Relaxed structures: AgCrSe2

Biaxial strain was applied to AgCrSe2 in the (11-20) plane. Positive strain is tensile. The atoms and the rest of the lattice relaxed, so that the only stress is the imposed one.

AgCrSe2 (R3m), -3% biaxial strain in the (11-20) plane, spin-polarized, relaxed in PBE (GPAW):
{"group": "Cm", "cell": {"a": 6.305, "b": 3.873, "c": 7.132, "beta": 107.14}, "sites": [["Ag", "2a", 0.349, 0.5, 0.5516], ["Cr", "2a", 0.0008, 0, 0.9991], ["Se", "2a", 0.2223, 0.5, 0.1848], ["Se", "2a", 0.2721, 0, 0.7971]]}

AgCrSe2 (R3m), -1.5% biaxial strain in the (11-20) plane, spin-polarized, relaxed in PBE (GPAW):
{"group": "Cm", "cell": {"a": 6.403, "b": 3.81, "c": 7.243, "beta": 107.14}, "sites": [["Ag", "2a", 0.3498, 0.5, 0.5498], ["Cr", "2a", 0, 0, 0.9993], ["Se", "2a", 0.2254, 0.5, 0.1851], ["Se", "2a", 0.269, 0, 0.7984]]}

AgCrSe2 (R3m), +1.5% biaxial strain in the (11-20) plane, spin-polarized, relaxed in PBE (GPAW):
{"group": "Cm", "cell": {"a": 6.598, "b": 3.7, "c": 7.463, "beta": 107.14}, "sites": [["Ag", "2a", 0.3465, 0.5, 0.5463], ["Cr", "2a", 0.0006, 0, 0.0001], ["Se", "2a", 0.2318, 0.5, 0.1851], ["Se", "2a", 0.2653, 0, 0.8011]]}

AgCrSe2 (R3m), +3% biaxial strain in the (11-20) plane, spin-polarized, relaxed in PBE (GPAW):
{"group": "Cm", "cell": {"a": 6.695, "b": 3.653, "c": 7.573, "beta": 107.14}, "sites": [["Ag", "2a", 0.3386, 0.5, 0.5441], ["Cr", "2a", 0.0032, 0, 0.0006], ["Se", "2a", 0.2362, 0.5, 0.1849], ["Se", "2a", 0.2662, 0, 0.8031]]}

AgCrSe2 (R3m), +3% biaxial strain in the (11-20) plane, other dimensions held, spin-polarized, relaxed in PBE (GPAW):
{"group": "Cm", "cell": {"a": 6.695, "b": 3.753, "c": 7.573, "beta": 107.14}, "sites": [["Ag", "2a", 0.3418, 0.5, 0.5455], ["Cr", "2a", 0.0023, 0, 0.0003], ["Se", "2a", 0.2322, 0.5, 0.1831], ["Se", "2a", 0.2679, 0, 0.8038]]}
